Cubic SrNiYTaO6 from first principles

This crystal was derived from BaMgLaTaO6 (F-43m) by replacing La by Y, then replacing Ba by Sr, then replacing Mg by Ni.

We optimised the atoms and lattice with plane-wave HSE06 in VASP, keeping the symmetry. We then ran PBEsol+SOC (VASP) on the result. For comparison we relaxed it with r2SCAN (VASP).

Computing times, on virtual CPUs of a shared AMD EPYC server
Method | k-points | One run
HSE06 (VASP) | 3×3×3 | not given
r2SCAN (VASP) | 5×5×5 | not given
PBEsol+SOC (VASP) | 5×5×5 | not given
SCAN+rVV10 (VASP) | 5×5×5 | not given
SCAN (GPAW) | 5×5×5 | 12 min on 4 CPUs
B3LYP (Quantum ESPRESSO) | 3×3×3 | not given
One run is the wall time to compute the 10-atom cell from scratch, at fixed geometry with those k-points, plus any analysis of its bands, orbitals and charges, which differs between methods. Semilocal runs correct the energies, forces and stresses of HSE06 (VASP) for a coarse k-mesh, and a single run's time leaves them out.

A machine-learned potential finds that this structure, once disturbed, distorts and gains at least 187 meV per atom. The HSE06 k-mesh is coarse, which can put its gap about 0.05 eV off. The spins were started parallel, and another order may lie lower.

{"space_group": "F-43m (No. 216)", "abc_angstrom": [7.869, 7.869, 7.869], "angles": [90, 90, 90], "sites": [["O", "24g", 0.0023, 0.25, 0.75], ["Ni", "4c", 0.25, 0.25, 0.25], ["Sr", "4a", 0, 0, 0], ["Y", "4b", 0, 0, 0.5], ["Ta", "4d", 0.25, 0.25, 0.75]]}

Ta has 6 O at 1.95 Å; Ni has 6 O at 1.98 Å.

At 0 K, PBEsol in the program VASP finds it unstable, with imaginary vibration at the zone centre (down to 283i cm⁻¹).

Property | Method and value
Band gap (eV) | HSE06 gives 3.64, r2SCAN gives 2.07, PBEsol+SOC gives 0.97
Formation energy (eV/atom) | HSE06 gives −2.786, r2SCAN gives −2.869
Spin moment per atom (μB) | HSE06 gives 0.20, r2SCAN gives 0.20, PBEsol+SOC gives 0.20
Volume per atom (Å³) | HSE06 gives 12.18, r2SCAN gives 12.18
Harmonic-mean electron mass (m_e) | HSE06 gives 0.705, r2SCAN gives 0.729
Harmonic-mean hole mass (m_e) | HSE06 gives 0.67